Relaxed structures: TiH2

In TiH2, every Ti atom was replaced by Zr or Hf. Each began in the structure of TiH2, and the atoms and the lattice relaxed within its symmetry.

ZrH2 (I4/mmm), relaxed in PBE (CP2K):
{"group": "I4/mmm", "cell": {"a": 3.552, "c": 4.411}, "sites": [["H", "4d", 0, 0.5, 0.25], ["Zr", "2a", 0, 0, 0]]}

HfH2 (I4/mmm), relaxed in rev-vdW-DF2 (VASP):
{"group": "I4/mmm", "cell": {"a": 3.476, "c": 4.268}, "sites": [["H", "4d", 0, 0.5, 0.25], ["Hf", "2a", 0, 0, 0]]}

HfH2 (I4/mmm), relaxed in PBE (CP2K):
{"group": "I4/mmm", "cell": {"a": 3.481, "c": 4.298}, "sites": [["H", "4d", 0, 0.5, 0.25], ["Hf", "2a", 0, 0, 0]]}

HfH2 (I4/mmm), held on the lattice of TiH2, relaxed in PBEsol (our DFT code):
{"group": "I4/mmm", "cell": {"a": 3.177, "c": 4.136}, "sites": [["H", "4d", 0, 0.5, 0.25], ["Hf", "2a", 0, 0, 0]]}

HfH2 (I4/mmm), held on the lattice of TiH2, relaxed in r2SCAN (our DFT code):
{"group": "I4/mmm", "cell": {"a": 3.195, "c": 4.172}, "sites": [["H", "4d", 0, 0.5, 0.25], ["Hf", "2a", 0, 0, 0]]}

HfH2 (I4/mmm), held on the lattice of TiH2, relaxed in PBE (CP2K):
{"group": "I4/mmm", "cell": {"a": 3.197, "c": 4.237}, "sites": [["H", "4d", 0, 0.5, 0.25], ["Hf", "2a", 0, 0, 0]]}
